Relaxed structures: ZrTa2C

In ZrTa2C, every Zr atom was replaced by Ti or Hf. Each began in the structure of ZrTa2C, and the atoms and the lattice relaxed within its symmetry.

ZrTa2C (Cmmm), relaxed in PBEsol (VASP):
{"group": "Cmmm", "cell": {"a": 4.776, "b": 8.713, "c": 3.058}, "sites": [["C", "2b", 0, 0.5, 0], ["Ta", "4j", 0, 0.3292, 0.5], ["Zr", "2a", 0, 0, 0]]}

ZrTa2C (Cmmm), relaxed in SG4 (VASP):
{"group": "Cmmm", "cell": {"a": 4.778, "b": 8.721, "c": 3.059}, "sites": [["C", "2b", 0, 0.5, 0], ["Ta", "4j", 0, 0.3296, 0.5], ["Zr", "2a", 0, 0, 0]]}

TiTa2C (Cmmm), unstable to distortion according to a learned potential, relaxed in PBEsol (VASP):
{"group": "Cmmm", "cell": {"a": 4.574, "b": 8.643, "c": 2.999}, "sites": [["C", "2b", 0, 0.5, 0], ["Ta", "4j", 0, 0.3292, 0.5], ["Ti", "2a", 0, 0, 0]]}

TiTa2C (Cmmm), unstable to distortion according to a learned potential, relaxed in SG4 (VASP):
{"group": "Cmmm", "cell": {"a": 4.58, "b": 8.65, "c": 2.999}, "sites": [["C", "2b", 0, 0.5, 0], ["Ta", "4j", 0, 0.3296, 0.5], ["Ti", "2a", 0, 0, 0]]}

HfTa2C (Cmmm), relaxed in PBEsol (VASP):
{"group": "Cmmm", "cell": {"a": 4.736, "b": 8.66, "c": 3.058}, "sites": [["C", "2b", 0, 0.5, 0], ["Hf", "2a", 0, 0, 0], ["Ta", "4j", 0, 0.3287, 0.5]]}

HfTa2C (Cmmm), relaxed in SG4 (VASP):
{"group": "Cmmm", "cell": {"a": 4.741, "b": 8.667, "c": 3.06}, "sites": [["C", "2b", 0, 0.5, 0], ["Hf", "2a", 0, 0, 0], ["Ta", "4j", 0, 0.3291, 0.5]]}

TiTa2C (Cmmm), held on the lattice of ZrTa2C, relaxed in r2SCAN (VASP):
{"group": "Cmmm", "cell": {"a": 4.838, "b": 8.733, "c": 3.089}, "sites": [["C", "2b", 0, 0.5, 0], ["Ta", "4j", 0, 0.3308, 0.5], ["Ti", "2a", 0, 0, 0]]}

TiTa2C (Cmmm), held on the lattice of ZrTa2C, relaxed in PBEsol (VASP):
{"group": "Cmmm", "cell": {"a": 4.775, "b": 8.713, "c": 3.058}, "sites": [["C", "2b", 0, 0.5, 0], ["Ta", "4j", 0, 0.3304, 0.5], ["Ti", "2a", 0, 0, 0]]}

TiTa2C (Cmmm), held on the lattice of ZrTa2C, relaxed in SG4 (VASP):
{"group": "Cmmm", "cell": {"a": 4.778, "b": 8.722, "c": 3.059}, "sites": [["C", "2b", 0, 0.5, 0], ["Ta", "4j", 0, 0.3308, 0.5], ["Ti", "2a", 0, 0, 0]]}
